Computed properties of MgGeSi2O7 (C2)

MgGeSi2O7 was modelled from CdSnSi2O7 (C2; itself made from In2Ge2O7 by substitution) by replacing Cd by Mg, then replacing Sn by Ge.

Our DFT code relaxed the cell in PBE, with our DFT code's soft PAW datasets, plane waves to 420 eV, Gaussian smearing of 0.02 eV. That geometry also served for the hybrid HSE06@PBE (GPAW). A copy was also relaxed with the machine-learned potential MACE-MPA-0.

Computing times, on virtual CPUs of a shared Intel Xeon (Granite Rapids) server
Method | k-points | One run
PBE (our DFT code) | 5×5×6 | 84 s on 1 CPU
r2SCAN+D3(BJ) (our DFT code) | 5×5×6 | 47 s on 1 CPU
HSE06@PBE (GPAW) | 3×3×3 | not given
MACE-MPA-0 | n/a | under 1 s on 1 CPU
One run is the wall time to compute the 11-atom cell from scratch, at fixed geometry with those k-points, plus any analysis of its bands, orbitals and charges, which differs between methods.

A machine-learned potential finds that this structure, once disturbed, distorts and gains at least 7 meV per atom.

Monoclinic, C2 (No. 5), with a = 6.441 Å, b = 8.093 Å, c = 4.609 Å, β = 103.6°
O 4c (0.179, 0.828, 0.240), 4c (0.259, 0.153, 0.182), 2b (0, 0.077, 1/2), 4c (0.107, 0.490, 0.271)
Si 4c (0.215, 0.006, 0.409)
Mg 2a (0, 0.295, 0)
Ge 2a (0, 0.673, 0)

Mg has 4 O at 2.03 Å; Si has 4 O at 1.63 to 1.66 Å; Ge has 6 O at 1.88 to 1.95 Å.

At 0 K, PBE finds it unstable, with imaginary vibration at the zone centre (down to 96i cm⁻¹).

Property | Method and value
Band gap (eV) | PBE gives 3.73, HSE06@PBE gives 5.58
Formation energy (eV/atom) | PBE gives −2.412, MACE-MPA-0 gives −2.605
Volume per atom (Å³) | PBE gives 10.61, MACE-MPA-0 gives 10.65
Harmonic-mean electron mass (m_e) | PBE gives 0.433
Harmonic-mean hole mass (m_e) | PBE gives 2.86
Highest TO phonon at Γ (cm⁻¹) | PBE gives 1040, MACE-MPA-0 gives 1055

In PBE the gap is indirect; the valence edge is mainly O p; the conduction edge is mainly Ge s and O s.